Relaxed structures: Mg2Sc3MnS8

In Mg2Sc3MnS8, one Mg atom in 4 was replaced by Na or Bi. All runs used one cell of 28 atoms, in which the atoms and the lattice relaxed.

Mg2Sc3MnS8 (R-3m), spin-polarized, relaxed in r2SCAN+rVV10:
{"group": "R-3m", "cell": {"a": 7.469, "c": 18.169}, "sites": [["Mg", "6c", 0, 0, 0.3749], ["Mn", "3a", 0, 0, 0], ["S", "6c", 0, 0, 0.2424], ["S", "18h", 0.026, 0.513, 0.7496], ["Sc", "9d", 0, 0.5, 0.5]]}

Na substituting for Mg in Mg2Sc3MnS8 (R-3m), 1 in 4, spin-polarized, relaxed in r2SCAN:
28
Lattice="3.7609 -6.514 0 3.7609 6.514 0 0 4.3427 12.1731" pbc="T T T"
Mg 3.761 -2.171 0.751
S 3.761 -4.511 1.489
S 1.735 -1.002 1.489
S 5.787 -1.002 1.489
S 3.761 2.171 1.68
Sc 1.868 1.078 3.042
Sc 5.654 1.078 3.042
Sc 3.761 4.357 3.042
S 3.761 6.514 4.306
S 3.761 0.206 4.618
S 2.059 3.154 4.618
S 5.463 3.154 4.618
Mg 3.761 -2.171 5.366
Mn 3.761 2.171 6.145
Na 3.761 6.514 6.856
S 2.152 1.243 7.566
S 5.369 1.243 7.566
S 3.761 4.029 7.566
S 3.761 -2.171 7.779
Sc 3.761 0.018 9.136
Sc 1.896 3.248 9.136
Sc 5.625 3.248 9.136
S 3.761 2.171 10.53
S 1.747 5.351 10.646
S 5.775 5.351 10.646
S 3.761 8.84 10.646
Mg 3.761 6.514 11.45
Mn 3.761 -2.171 12.159

Na substituting for Mg in Mg2Sc3MnS8 (R-3m), 1 in 4, spin-polarized, relaxed in PBEsol:
28
Lattice="3.7288 -6.4585 0 3.7288 6.4585 0 0 4.3057 12.0308" pbc="T T T"
Mg 3.729 -2.153 0.758
S 3.729 -4.501 1.446
S 1.695 -0.979 1.446
S 5.762 -0.979 1.446
S 3.729 2.153 1.662
Sc 1.852 1.069 3.007
Sc 5.606 1.069 3.007
Sc 3.729 4.32 3.007
S 3.729 6.459 4.264
S 3.729 0.22 4.571
S 2.055 3.119 4.571
S 5.402 3.119 4.571
Mg 3.729 -2.153 5.283
Mn 3.729 2.153 6.075
Na 3.729 6.459 6.807
S 2.142 1.237 7.466
S 5.316 1.237 7.466
S 3.729 3.985 7.466
S 3.729 -2.153 7.688
Sc 3.729 0.018 9.026
Sc 1.88 3.22 9.026
Sc 5.577 3.22 9.026
S 3.729 2.153 10.402
S 1.707 5.291 10.547
S 5.75 5.291 10.547
S 3.729 8.793 10.547
Mg 3.729 6.459 11.301
Mn 3.729 -2.153 12.016

Na substituting for Mg in Mg2Sc3MnS8 (R-3m), 1 in 4, spin-polarized, relaxed in r2SCAN+rVV10:
28
Lattice="3.7491 -6.4936 0 3.7491 6.4936 0 0 4.3291 12.1237" pbc="T T T"
Mg 3.749 -2.165 0.752
S 3.749 -4.496 1.481
S 1.73 -0.999 1.481
S 5.768 -0.999 1.481
S 3.749 2.165 1.671
Sc 1.861 1.075 3.031
Sc 5.637 1.075 3.031
Sc 3.749 4.344 3.031
S 3.749 6.494 4.301
S 3.749 0.203 4.601
S 2.051 3.145 4.601
S 5.447 3.145 4.601
Mg 3.749 -2.165 5.339
Mn 3.749 2.165 6.117
Na 3.749 6.494 6.841
S 2.141 1.236 7.53
S 5.357 1.236 7.53
S 3.749 4.021 7.53
S 3.749 -2.165 7.743
Sc 3.749 0.019 9.096
Sc 1.891 3.237 9.096
Sc 5.607 3.237 9.096
S 3.749 2.165 10.489
S 1.742 5.335 10.605
S 5.756 5.335 10.605
S 3.749 8.811 10.605
Mg 3.749 6.494 11.401
Mn 3.749 -2.165 12.109

Bi substituting for Mg in Mg2Sc3MnS8 (R-3m), 1 in 4, spin-polarized, relaxed in r2SCAN:
28
Lattice="3.8083 -6.5962 0 3.8083 6.5962 0 0 4.3975 12.19" pbc="T T T"
Mn 3.808 6.596 0.029
Mg 3.808 -2.199 0.85
S 3.808 -4.555 1.569
S 1.767 -1.02 1.569
S 5.849 -1.02 1.569
S 3.808 2.199 1.638
Sc 1.927 1.112 2.998
Sc 5.69 1.112 2.998
Sc 3.808 4.371 2.998
S 3.808 6.596 4.393
S 3.808 0.154 4.514
S 2.038 3.221 4.514
S 5.579 3.221 4.514
Mg 3.808 -2.199 5.302
Mn 3.808 2.199 5.946
Bi 3.808 6.596 7.006
S 2.214 1.278 7.626
S 5.402 1.278 7.626
S 3.808 4.039 7.626
S 3.808 -2.199 7.776
Sc 3.808 -0.024 9.233
Sc 1.883 3.31 9.233
Sc 5.733 3.31 9.233
S 3.808 2.199 10.581
S 1.803 5.439 10.611
S 5.813 5.439 10.611
S 3.808 8.912 10.611
Mg 3.808 6.596 11.399

Bi substituting for Mg in Mg2Sc3MnS8 (R-3m), 1 in 4, spin-polarized, relaxed in PBEsol:
28
Lattice="3.7749 -6.5383 0 3.7749 6.5383 0 0 4.3589 12.0158" pbc="T T T"
Mn 3.775 6.538 0.016
Mg 3.775 -2.179 0.853
S 3.775 -4.541 1.524
S 1.73 -0.999 1.524
S 5.82 -0.999 1.524
S 3.775 2.179 1.628
Sc 1.903 1.099 2.964
Sc 5.647 1.099 2.964
Sc 3.775 4.341 2.964
S 3.775 6.538 4.353
S 3.775 0.167 4.464
S 2.032 3.186 4.464
S 5.518 3.186 4.464
Mg 3.775 -2.179 5.228
Mn 3.775 2.179 5.833
Bi 3.775 6.538 6.968
S 2.229 1.287 7.478
S 5.321 1.287 7.478
S 3.775 3.964 7.478
S 3.775 -2.179 7.672
Sc 3.775 -0.019 9.093
Sc 1.871 3.279 9.093
Sc 5.679 3.279 9.093
S 3.775 2.179 10.428
S 1.769 5.38 10.478
S 5.781 5.38 10.478
S 3.775 8.854 10.478
Mg 3.775 6.538 11.232

Bi substituting for Mg in Mg2Sc3MnS8 (R-3m), 1 in 4, spin-polarized, relaxed in r2SCAN+rVV10:
28
Lattice="3.799 -6.5801 0 3.799 6.5801 0 0 4.3867 12.1196" pbc="T T T"
Mn 3.799 6.58 0.023
Mg 3.799 -2.193 0.855
S 3.799 -4.545 1.557
S 1.763 -1.018 1.557
S 5.835 -1.018 1.557
S 3.799 2.193 1.63
Sc 1.92 1.109 2.984
Sc 5.678 1.109 2.984
Sc 3.799 4.363 2.984
S 3.799 6.58 4.39
S 3.799 0.15 4.49
S 2.03 3.215 4.49
S 5.568 3.215 4.49
Mg 3.799 -2.193 5.268
Mn 3.799 2.193 5.903
Bi 3.799 6.58 6.995
S 2.215 1.279 7.569
S 5.383 1.279 7.569
S 3.799 4.022 7.569
S 3.799 -2.193 7.727
Sc 3.799 -0.022 9.176
Sc 1.881 3.301 9.176
Sc 5.717 3.301 9.176
S 3.799 2.193 10.525
S 1.803 5.428 10.546
S 5.795 5.428 10.546
S 3.799 8.885 10.546
Mg 3.799 6.58 11.333
